Computed properties of Hf3Zr3MnInBi (P-6)

Hf3Zr3MnInBi was derived from Zr6MnIn2 (P-62m) by replacing 50% of the In by Bi in an ordered pattern, then making a 1 + 1 superlattice of Zr and Hf (0001) planes.

How was it computed?
r2SCAN: meta-GGA DFT (VASP), gave the structure
HSE06: hybrid DFT (VASP), at the r2SCAN geometry
PBEsol: plane-wave DFT (VASP), relaxed for itself
MACE-MPA-0: machine-learned potential, relaxed for itself

Computing times, on virtual CPUs of a shared Intel Xeon server
Method | k-points | One run
r2SCAN (VASP) | 10×5×5 | not given
r2SCAN (GPAW) | 10×5×5 | 4.7 min on 8 CPUs
PBEsol (VASP) | 10×5×5 | not given
v2-sregTM (VASP) | 10×5×5 | not given
revTPSS (VASP) | 10×5×5 | not given
HSE06 (VASP) | 10×6×6 | not given
MACE-MPA-0 | n/a | under 1 s on 1 CPU
PBEsol+DMFT (w2dynamics) | 10×6×6 | not given
One run is the wall time to compute the 9-atom cell from scratch, at fixed geometry with those k-points, plus any analysis of its bands, orbitals and charges, which differs between methods. HSE06 (VASP) takes its exact exchange from every second k-point along each axis. DMFT's k-points and times are for primitive cells, which can have fewer atoms, and one run covers its bands and all the iterations of its loop.

The properties listed below are for a state with no moment on Mn. The formation energy's elemental references include antiferromagnetic fcc Mn. HSE06 tends to make a metal's bands too wide and its moments too large, so a GGA is often nearer to measurement. The density of states is a broadened average over interpolated bands, and can be 20% or more from the value at the Fermi level itself.

Where are the atoms?
{"space_group": "P-6 (No. 174)", "abc_angstrom": [8.013, 8.013, 3.476], "angles": [90, 90, 120], "sites": [["Mn", "1a", 0, 0, 0], ["Hf", "3j", 0.0001, 0.6243, 0], ["Zr", "3k", 0.2455, 0.0042, 0.5], ["Bi", "1d", 0.3333, 0.6667, 0.5], ["In", "1f", 0.6667, 0.3333, 0.5]]}

What does the calculation predict?
Formation energy (eV/atom): r2SCAN gives −0.168, PBEsol gives −0.222, MACE-MPA-0 gives −0.183
Volume per atom (Å³): r2SCAN gives 21.48, PBEsol gives 20.88, MACE-MPA-0 gives 21.78
Bulk modulus (GPa): MACE-MPA-0 gives 101
Density of states within 0.4 eV of E_F (states/eV per atom): r2SCAN gives 0.91, HSE06 gives 0.69, PBEsol gives 0.97

It has no band gap in r2SCAN, and the states at the Fermi level are mainly Hf d, Zr d and Mn d. It has none in HSE06 either. Dynamical mean-field theory (PBEsol+DMFT in w2dynamics; U = 6 eV and J = 0.76 eV on Mn d) describes the paramagnet at 600 K. Such results depend on U and J. The paramagnet is a Fermi liquid. It has a mass enhancement of 1.1 and no large unscreened d moment.

What is known of its stability?
At 0 K, MACE-MPA-0 finds no imaginary vibration in a supercell of 18 atoms.